Orthorhombic WMo3S8 from first principles

This crystal was derived from WMo3S8 (Pmm2; itself made from MoS2 by substitution) by rearranging the Mo and W atoms into a pattern of space group Cmcm.

Method
Structure relaxed by PBE+D3(BJ) in the program VASP. Also run on that structure: the hybrid HSE06@PBE (GPAW). Relaxed separately: the machine-learned potential PET-OMat-S+D3(BJ).

Computing times, on virtual CPUs of a shared server
Method | k-points | One run
PBE+D3(BJ) (VASP) | 4×4×2 | not given
HSE06@PBE (GPAW) | 2×2×1 | 4.1 min on 4 CPUs
PET-OMat-S+D3(BJ) | n/a | under 1 s on 1 CPU
One run is the wall time to compute the 24-atom cell from scratch, at fixed geometry with those k-points, plus any analysis of its bands, orbitals and charges, which differs between methods.

The HSE06@PBE k-mesh misses a band edge, which was reached by a step of 0.37 eV along the PBE+D3(BJ) bands. Spin-orbit coupling is left out of the properties listed below, though the crystal holds W. The formation energy's elemental references include the S8 molecule.

Structure
{"space_group": "Cmcm (No. 63)", "abc_angstrom": [6.3, 10.912, 12.081], "angles": [90, 90, 90], "sites": [["S", "16h", 0.25, 0.3333, 0.1203], ["S", "8f", 0, 0.5833, 0.1203], ["S", "8f", 0, 0.0833, 0.1203], ["Mo", "8g", 0.2507, 0.1664, 0.25], ["Mo", "4c", 0, 0.4171, 0.25], ["W", "4c", 0, 0.0834, 0.75]]}

Stability
At 0 K, local-orbital rev-vdW-DF2 in the program CP2K finds no imaginary vibration at the zone centre.

Properties
Band gap (eV): PBE+D3(BJ) gives 0.78, HSE06@PBE gives 1.29
Formation energy (eV/atom): PBE+D3(BJ) gives −0.994, PET-OMat-S+D3(BJ) gives −0.996
Volume per atom (Å³): PBE+D3(BJ) gives 17.30, PET-OMat-S+D3(BJ) gives 17.54
Bulk modulus (GPa): PET-OMat-S+D3(BJ) gives 61

In PBE+D3(BJ) the gap is indirect; the valence edge is mainly Mo d and S p; the conduction edge is mainly Mo d and S p.